Relaxed structures: AuAl8

Biaxial strain was applied to AuAl8 in the (100) plane. Positive strain is tensile. Indices refer to the conventional cell of the ordered crystal (I4/mmm). On the cubic axes of the simpler crystal in which Al and Au aren't told apart, (100) is of the type {110}. The atoms and the rest of the lattice relaxed, so that the only stress is the imposed one.

AuAl8 (I4/mmm), relaxed in AM05 (VASP):
{"group": "I4/mmm", "cell": {"a": 8.506, "c": 3.986}, "sites": [["Al", "8h", 0.1659, 0.1659, 0.5], ["Al", "8i", 0, 0.3336, 0], ["Au", "2a", 0, 0, 0]]}

AuAl8 (I4/mmm), -1.5% biaxial strain in the (100) plane, relaxed in r2SCAN (VASP):
{"group": "Immm", "cell": {"a": 3.917, "b": 8.361, "c": 8.577}, "sites": [["Al", "4g", 0, 0.3341, 0], ["Al", "4i", 0, 0, 0.3351], ["Al", "8l", 0, 0.3336, 0.3332], ["Au", "2a", 0, 0, 0]]}

AuAl8 (I4/mmm), -1.5% biaxial strain in the (100) plane, relaxed in PBEsol (GPAW):
{"group": "Immm", "cell": {"a": 3.94, "b": 8.405, "c": 8.625}, "sites": [["Al", "4g", 0, 0.3338, 0], ["Al", "4i", 0, 0, 0.3345], ["Al", "8l", 0, 0.3339, 0.3337], ["Au", "2a", 0, 0, 0]]}

AuAl8 (I4/mmm), -0.75% biaxial strain in the (100) plane, relaxed in r2SCAN (VASP):
{"group": "Immm", "cell": {"a": 3.946, "b": 8.425, "c": 8.533}, "sites": [["Al", "4g", 0, 0.3342, 0], ["Al", "4i", 0, 0, 0.3347], ["Al", "8l", 0, 0.3336, 0.3334], ["Au", "2a", 0, 0, 0]]}

AuAl8 (I4/mmm), -0.75% biaxial strain in the (100) plane, relaxed in PBEsol (GPAW):
{"group": "Immm", "cell": {"a": 3.97, "b": 8.469, "c": 8.578}, "sites": [["Al", "4g", 0, 0.3337, 0], ["Al", "4i", 0, 0, 0.3341], ["Al", "8l", 0, 0.334, 0.3339], ["Au", "2a", 0, 0, 0]]}

AuAl8 (I4/mmm), +0.75% biaxial strain in the (100) plane, relaxed in r2SCAN (VASP):
{"group": "Immm", "cell": {"a": 4.006, "b": 8.443, "c": 8.552}, "sites": [["Al", "4g", 0, 0.3338, 0], ["Al", "4i", 0, 0, 0.3343], ["Al", "8l", 0, 0.3337, 0.3336], ["Au", "2a", 0, 0, 0]]}

AuAl8 (I4/mmm), +0.75% biaxial strain in the (100) plane, relaxed in PBEsol (GPAW):
{"group": "Immm", "cell": {"a": 4.03, "b": 8.486, "c": 8.597}, "sites": [["Al", "4g", 0, 0.3333, 0], ["Al", "4i", 0, 0, 0.3336], ["Al", "8l", 0, 0.3341, 0.3341], ["Au", "2a", 0, 0, 0]]}

AuAl8 (I4/mmm), +1.5% biaxial strain in the (100) plane, relaxed in r2SCAN (VASP):
{"group": "Immm", "cell": {"a": 4.036, "b": 8.403, "c": 8.616}, "sites": [["Al", "4g", 0, 0.3336, 0], ["Al", "4i", 0, 0, 0.3344], ["Al", "8l", 0, 0.3338, 0.3337], ["Au", "2a", 0, 0, 0]]}

AuAl8 (I4/mmm), +1.5% biaxial strain in the (100) plane, relaxed in PBEsol (GPAW):
{"group": "Immm", "cell": {"a": 4.059, "b": 8.444, "c": 8.661}, "sites": [["Al", "4g", 0, 0.3331, 0], ["Al", "4i", 0, 0, 0.3335], ["Al", "8l", 0, 0.3342, 0.3342], ["Au", "2a", 0, 0, 0]]}

AuAl8 (I4/mmm), +1.5% biaxial strain in the (100) plane, relaxed in AM05 (VASP):
{"group": "Immm", "cell": {"a": 4.047, "b": 8.42, "c": 8.633}, "sites": [["Al", "4g", 0, 0.333, 0], ["Al", "4i", 0, 0, 0.3335], ["Al", "8l", 0, 0.3342, 0.3342], ["Au", "2a", 0, 0, 0]]}

AuAl8 (I4/mmm), +1.5% biaxial strain in the (100) plane, other dimensions held, relaxed in r2SCAN (VASP):
{"group": "Immm", "cell": {"a": 4.036, "b": 8.489, "c": 8.616}, "sites": [["Al", "4g", 0, 0.3336, 0], ["Al", "4i", 0, 0, 0.3342], ["Al", "8l", 0, 0.3339, 0.3338], ["Au", "2a", 0, 0, 0]]}

AuAl8 (I4/mmm), +1.5% biaxial strain in the (100) plane, other dimensions held, relaxed in PBEsol (GPAW):
{"group": "Immm", "cell": {"a": 4.059, "b": 8.533, "c": 8.661}, "sites": [["Al", "4g", 0, 0.3331, 0], ["Al", "4i", 0, 0, 0.3334], ["Al", "8l", 0, 0.3343, 0.3343], ["Au", "2a", 0, 0, 0]]}
